Crystal record: Ir3RhAl4 (I4/mmm)

The starting structure is a calculated one from the Alexandria database (agm005957578).

Method
Structure relaxed by r2SCAN in our DFT code. Also run on that structure: the hybrid HSE06 (our DFT code). Relaxed separately: PBEsol (our DFT code) and the machine-learned potential PET-OMAD-S.

Computing times, on virtual CPUs of a shared AMD EPYC server
Method | k-points | One run
r2SCAN (our DFT code) | 9×9×9 | 41 s on 1 CPU
r2SCAN (VASP) | 9×9×9 | not given
PBEsol (our DFT code) | 9×9×9 | 24 s on 1 CPU
SCAN+rVV10 (VASP) | 9×9×9 | not given
r2SCAN+SOC (our DFT code) | 9×9×9 | 54 s on 2 CPUs
HSE06 (our DFT code) | 9×9×9 | 50 s on 8 CPUs
HSE12 (our DFT code) | 9×9×9 | 57 s on 8 CPUs
PET-OMAD-S | n/a | under 1 s on 1 CPU
PBEsol+DMFT (w2dynamics) | 8×8×8 | not given
One run is the wall time to compute the 8-atom cell from scratch, at fixed geometry with those k-points, plus any analysis of its bands, orbitals and charges, which differs between methods. DMFT's k-points and times are for primitive cells, which can have fewer atoms, and one run covers its bands and all the iterations of its loop.

HSE06 tends to make a metal's bands too wide and its moments too large, so a GGA is often nearer to measurement. The density of states is a broadened average over interpolated bands, and can be 20% or more from the value at the Fermi level itself.

Properties
Property | Method and value
Formation energy (eV/atom) | r2SCAN gives −1.072, PBEsol gives −0.970, PET-OMAD-S gives −0.969
Volume per atom (Å³) | r2SCAN gives 13.36, PBEsol gives 13.30, PET-OMAD-S gives 13.30
Bulk modulus (GPa) | PBEsol gives 238, PET-OMAD-S gives 218
Density of states at E_F (states/eV per atom) | r2SCAN gives 0.27, HSE06 gives 0.20, PBEsol gives 0.29
Shear modulus (GPa) | PBEsol gives 109, PET-OMAD-S gives 110
Debye temperature from elasticity (K) | PBEsol gives 419, PET-OMAD-S gives 419
Highest phonon at Γ (cm⁻¹) | PBEsol gives 432, PET-OMAD-S gives 418

It has no band gap in r2SCAN, and the states at the Fermi level are mainly Ir d and Rh d. It has none in HSE06 or HSE12 either. Dynamical mean-field theory (PBEsol+DMFT in w2dynamics; U = 4.5 eV and J = 0.67 eV on Rh d) describes the paramagnet at 600 K. Such results depend on U and J. The paramagnet is a Fermi liquid. It has a mass enhancement of 1.0 and no large unscreened d moment.

Stability
At 0 K, PBEsol finds no imaginary vibration at the zone centre.

Structure
The crystal is tetragonal, I4/mmm (No. 139), with a = 4.228 Å, c = 11.956 Å. Its sites are Al 8g (0, 1/2, 0.1242); Rh 2a (0, 0, 0); Ir 2b (0, 0, 1/2), 4e (0, 0, 0.2501).